GaAl4NAs4 (Imm2)

GaAl4NAs4 was modelled from GaAl4PAs4 (Imm2; itself made from AlAs by substitution) by replacing P by N.

VASP relaxed the cell in r2SCAN, with PBE PAW potentials (N, Al, Ga_d, As), a 520 eV cutoff, Gaussian smearing of 0.1 eV. That geometry also served for the hybrid HSE06 (VASP) and HLE17 (VASP). A copy was also relaxed with PBEsol (VASP).

Computing times, on virtual CPUs of a shared AMD EPYC server
Method | k-points | One run
r2SCAN (VASP) | 8×8×8 | 5.2 min on 6 CPUs
PBEsol (VASP) | 8×8×8 | 4 min on 2 CPUs
r2SCAN+D3(BJ) (VASP) | 8×8×8 | 5.4 min on 6 CPUs
HLE17 (VASP) | 8×8×8 | 5 min on 4 CPUs
HSE06 (VASP) | 5×5×5 | 35 min on 16 CPUs
One run is the wall time to compute the 10-atom cell from scratch, at fixed geometry with those k-points, plus any analysis of its bands, orbitals and charges, which differs between methods.

HLE17 is the meta-GGA TPSS with its exchange raised by a quarter and its correlation halved, for band gaps. The density of states is a broadened average over interpolated bands, and can be 20% or more from the value at the Fermi level itself.

Property | Method and value
Band gap (eV) | r2SCAN gives 0.17, HSE06 gives 0.55, PBEsol gives 0.00, HLE17 gives 0.34
Formation energy (eV/atom) | r2SCAN gives −0.576, PBEsol gives −0.416
Volume per atom (Å³) | r2SCAN gives 20.00, PBEsol gives 19.98
Density of states at E_F (states/eV per atom) | PBEsol gives 0.02

data_GaAl4NAs4
_symmetry_space_group_name_H-M 'Imm2'
_symmetry_Int_Tables_number 44
_cell_length_a 3.868
_cell_length_b 19.395
_cell_length_c 5.333
_cell_angle_alpha 90
_cell_angle_beta 90
_cell_angle_gamma 90
loop_
_atom_site_label
_atom_site_fract_x
_atom_site_fract_y
_atom_site_fract_z
Al1 0 0.2009 0.9838
Al2 0 0.4203 0.9737
N1 0.5 0 0.2702
Ga1 0 0 0.0621
As1 0 0.3086 0.7512
As2 0 0.0929 0.7502